BaSrTi2S6 (P-6m2)

The starting structure is that of BaTiS3 (P6_3/mmc), with 1/2 of the Ba replaced by Sr in one ordered arrangement.

Method
Structure relaxed by PBE in the program VASP. Relaxed separately: the machine-learned potential SevenNet-l3i5.

Computing times, on virtual CPUs of a shared server
Method | k-points | One run
PBE (VASP) | 5×5×5 | 2.6 min on 1 CPU
HSE06 (VASP) | 3×3×3 | 6.8 min on 6 CPUs
SevenNet-l3i5 | n/a | under 1 s on 1 CPU
One run is the wall time to compute the 10-atom cell from scratch, at fixed geometry with those k-points, plus any analysis of its bands, orbitals and charges, which differs between methods.

A machine-learned potential finds that this structure, once disturbed, distorts and gains at least 39 meV per atom. The density of states is a broadened average over interpolated bands, and can be 20% or more from the value at the Fermi level itself. The orbitals' densities at the program's own Fermi level add up to more than the PBE density of states. Two such values in three are over 10% too low, and some by half. The formation energy's elemental references include the S8 molecule.

Structure
The crystal is hexagonal (P-6m2). Its primitive cell in POSCAR format:
BaSrTi2S6
1.0
6.7169 0 0
-3.3584 5.817 0
0 0 5.8197
S Ti Sr Ba
6 2 1 1
Direct
0.4995 0.5005 0.5
0.3312 0.1656 0
0.8344 0.6688 0
0.4995 0.999 0.5
0.8344 0.1656 0
0.001 0.5005 0.5
0.6667 0.3333 0.7503
0.6667 0.3333 0.2497
0 0 0.5
0.3333 0.6667 0

Stability
At 0 K, SevenNet-l3i5 finds it unstable, with imaginary vibration at the zone centre (down to 111i cm⁻¹).

Properties
Property | PBE | SevenNet-l3i5
Formation energy (eV/atom) | −1.599 | −1.618
Volume per atom (Å³) | 22.74 | 22.82
Density of states at E_F (states/eV per atom) | 0.22 | n/a

It has no band gap in PBE, and the states at the Fermi level are mainly S p and Ti d.